Crystal record: CaLa2Ir (R3m)

The starting structure is a calculated one from the Alexandria database (agm005120453).

We optimised the atoms and lattice with plane-wave r2SCAN in our DFT code, keeping the symmetry. For comparison we relaxed it with the hybrid HSE06 (our DFT code), PBEsol (our DFT code) and the machine-learned potential PET-OMat-S.

Computing times, on virtual CPUs of a shared AMD EPYC server
Method | k-points | One run
r2SCAN (our DFT code) | 10×10×10 | 1.7 min on 1 CPU
r2SCAN (VASP) | 10×10×10 | not given
PBEsol (our DFT code) | 10×10×10 | 74 s on 1 CPU
r2SCAN+SOC (our DFT code) | 10×10×10 | 94 s on 2 CPUs
HSE06 (our DFT code) | 8×8×8 | 47 s on 8 CPUs
PET-OMat-S | n/a | under 1 s on 1 CPU
One run is the wall time to compute the 4-atom cell from scratch, at fixed geometry with those k-points, plus any analysis of its bands, orbitals and charges, which differs between methods.

The Fermi velocity is from interpolated bands, which at times puts it 10 to 20% too low. HSE06 tends to make a metal's bands too wide and its moments too large, so a GGA is often nearer to measurement. The density of states is a broadened average over interpolated bands, and can be 20% or more from the value at the Fermi level itself.

The crystal is trigonal, R3m (No. 160, hexagonal axes), with a = 4.201 Å, c = 29.768 Å. Its sites are Ca 3a (0, 0, 0.0001); La 3a (0, 0, 0.7804), 3a (0, 0, 0.5492); Ir 3a (0, 0, 0.1646).

Formation energy (eV/atom): r2SCAN gives −0.485, HSE06 gives −0.497, PBEsol gives −0.363, PET-OMat-S gives −0.443
Volume per atom (Å³): r2SCAN gives 37.91, HSE06 gives 38.36, PBEsol gives 35.59, PET-OMat-S gives 37.41
Bulk modulus (GPa): HSE06 gives 25, PBEsol gives 26, PET-OMat-S gives 24
Density of states at E_F (states/eV per atom): r2SCAN gives 0.98, HSE06 gives 0.82, PBEsol gives 1.06
Shear modulus (GPa): HSE06 gives 11, PBEsol gives 12, PET-OMat-S gives 10
Debye temperature from elasticity (K): HSE06 gives 139, PBEsol gives 141, PET-OMat-S gives 134
Highest phonon at Γ (cm⁻¹): r2SCAN gives 134, HSE06 gives 138, PBEsol gives 138, PET-OMat-S gives 133
Mean Fermi velocity (10⁵ m/s): r2SCAN gives 3.2, HSE06 gives 3.6, PBEsol gives 2.9

It has no band gap in r2SCAN. It has none in HSE06 either.

At 0 K, r2SCAN finds no imaginary vibration at the zone centre.